Trigonal Hg3Cd5S8 from first principles

This crystal was modelled from Mg3Cd5S8 (R3m; itself made from CdS by substitution) by replacing Mg by Hg.

How was it computed?
The geometry is from r2SCAN (our DFT code, 500 eV cutoff) under symmetry constraints. Single-point runs followed with the hybrid HSE06 (our DFT code).

Computing times, on virtual CPUs of a shared AMD EPYC server
Method | k-points | One run
r2SCAN (our DFT code) | 7×7×7 | 3.5 min on 2 CPUs
mBJ (VASP) | 7×7×7 | not given
MS-B86bl (VASP) | 7×7×7 | not given
HSE06 (our DFT code) | 4×4×4 | 69 s on 6 CPUs
HSE12s+SOC (our DFT code) | 4×4×4 | 4.3 min on 16 CPUs
One run is the wall time to compute the 16-atom cell from scratch, at fixed geometry with those k-points, plus any analysis of its bands, orbitals and charges, which differs between methods.

Spin-orbit coupling is left out of the properties listed below, though the crystal holds Hg. The formation energy's elemental references include the S8 molecule. For the thermal conductivity, force constants were fitted to randomly displaced supercells, with k-meshes of their own, for the phonons' Boltzmann equation with three-phonon, four-phonon and isotope scattering. The crystal is perfect, ordered and at its 0 K volume, and conduction and scattering by electrons are left out. With r2SCAN or PBEsol, half of about 90 measured crystals came within a fifth and nine in ten within a factor of 2, not counting the softest and most anharmonic, for which no value is given. Heat that tunnels between modes is added, by Wigner's formula. Where no program gave Born charges under r2SCAN, PBEsol's were used, which in eleven tests changed a value by up to 4%. A random alloy can conduct several times less than an ordered one, and tens of times less if its masses differ widely. A learned potential lacks long-range dipole forces, and is typically 10 to 25% from DFT.

Where are the atoms?
The crystal is trigonal (R3m). Its primitive cell in extended XYZ format, in Å:
16
Lattice="2.0864 3.6138 0 -2.0864 3.6138 0 0 -2.4092 27.1925" pbc="T T T"
Hg 0 4.818 6.8
Hg 0 2.409 13.61
Hg 0 2.409 23.801
S 0 0 2.548
S 0 2.409 5.925
S 0 4.818 9.365
S 0 0 12.734
S 0 2.409 16.175
S 0 4.818 19.549
S 0 0 22.926
S 0 2.409 26.366
Cd 0 4.818 27.19
Cd 0 2.409 3.379
Cd 0 0 10.186
Cd 0 4.818 16.999
Cd 0 0 20.38

What is known of its stability?
At 0 K, r2SCAN finds no imaginary vibration at the zone centre.

What does the calculation predict?
Method | Band gap (eV) | Formation energy (eV/atom) | Volume per atom (Å³) | Mean lattice thermal conductivity at 300 K (W/(m K))
r2SCAN | 0.68 | −0.599 | 25.63 | 1.78
HSE06 | 1.27 | n/a | n/a | n/a

In r2SCAN the gap is direct; the valence edge is mainly S p; the conduction edge is mainly Hg s, Cd s and S s. PBEsol in our DFT code disagrees on the mean lattice thermal conductivity at 300 K, giving 2.38 W/(m K). AM05 in the program VASP disagrees on the band gap, giving 0.33 eV.